Relaxed structures: C2H4N4

In C2H4N4, every N atom was replaced by P, As or Bi. Each began in the structure of C2H4N4, and the atoms and the lattice relaxed within its symmetry.

C2H4N4 (Cc), relaxed in rVV10 (our DFT code):
{"group": "Cc", "cell": {"a": 4.555, "b": 12.569, "c": 7.017, "beta": 106.93}, "sites": [["C", "4a", 0.4155, 0.4496, 0.4606], ["C", "4a", 0.4939, 0.3348, 0.4875], ["H", "4a", 0.0475, 0.1964, 0.8552], ["H", "4a", 0.1942, 0.1774, 0.1172], ["H", "4a", 0.2986, 0.2892, 0.5059], ["H", "4a", 0.3157, 0.0298, 0.6571], ["N", "4a", 0.0972, 0.0309, 0.5497], ["N", "4a", 0.1581, 0.4924, 0.3421], ["N", "4a", 0.1884, 0.3995, 0.8623], ["N", "4a", 0.4528, 0.3754, 0.9878]]}

C2H4N4 (Cc), relaxed in r2SCAN+D3(BJ) (VASP):
{"group": "Cc", "cell": {"a": 4.502, "b": 12.543, "c": 6.855, "beta": 106.29}, "sites": [["C", "4a", 0.4149, 0.4461, 0.4612], ["C", "4a", 0.4993, 0.3324, 0.4887], ["H", "4a", 0.0738, 0.1962, 0.8594], ["H", "4a", 0.1887, 0.1793, 0.1262], ["H", "4a", 0.2997, 0.285, 0.4961], ["H", "4a", 0.3126, 0.0294, 0.6555], ["N", "4a", 0.0937, 0.0284, 0.5483], ["N", "4a", 0.1541, 0.4874, 0.343], ["N", "4a", 0.1803, 0.4051, 0.8617], ["N", "4a", 0.4445, 0.3796, 0.9854]]}

C2H4P4 (Cc), relaxed in rVV10 (our DFT code):
{"group": "Cc", "cell": {"a": 5.986, "b": 14.322, "c": 7.665, "beta": 100.05}, "sites": [["C", "4a", 0.0737, 0.4524, 0.5318], ["C", "4a", 0.4754, 0.1447, 0.0043], ["H", "4a", 0.1101, 0.3036, 0.5016], ["H", "4a", 0.2188, 0.0416, 0.3559], ["H", "4a", 0.3522, 0.1504, 0.8803], ["H", "4a", 0.3863, 0.1636, 0.1135], ["P", "4a", 0.0741, 0.322, 0.0274], ["P", "4a", 0.3583, 0.4706, 0.6177], ["P", "4a", 0.3935, 0.3797, 0.1357], ["P", "4a", 0.3958, 0.0503, 0.5063]]}

C2H4P4 (Cc), relaxed in r2SCAN+D3(BJ) (VASP):
{"group": "Cc", "cell": {"a": 5.857, "b": 14.268, "c": 7.815, "beta": 96.92}, "sites": [["C", "4a", 0.023, 0.1676, 0.9997], ["C", "4a", 0.4244, 0.429, 0.4702], ["H", "4a", 0.0937, 0.1916, 0.8836], ["H", "4a", 0.1606, 0.1698, 0.1071], ["H", "4a", 0.2872, 0.0158, 0.6333], ["H", "4a", 0.3894, 0.2827, 0.5252], ["P", "4a", 0.0838, 0.0268, 0.5203], ["P", "4a", 0.1214, 0.4043, 0.8486], ["P", "4a", 0.1516, 0.449, 0.364], ["P", "4a", 0.4268, 0.3459, 0.9734]]}

C2H4As4 (Cc), relaxed in r2SCAN+D3(BJ) (VASP):
{"group": "Cc", "cell": {"a": 6.222, "b": 15.102, "c": 6.711, "beta": 96.97}, "sites": [["As", "4a", 0.2627, 0.416, 0.2592], ["As", "4a", 0.2745, 0.42, 0.756], ["As", "4a", 0.3165, 0.0448, 0.9851], ["As", "4a", 0.4805, 0.1033, 0.4697], ["C", "4a", 0.0491, 0.2916, 0.4889], ["C", "4a", 0.0937, 0.3916, 0.4917], ["H", "4a", 0.1982, 0.2527, 0.4974], ["H", "4a", 0.2512, 0.06, 0.7623], ["H", "4a", 0.4491, 0.2275, 0.8499], ["H", "4a", 0.4628, 0.2283, 0.1144]]}
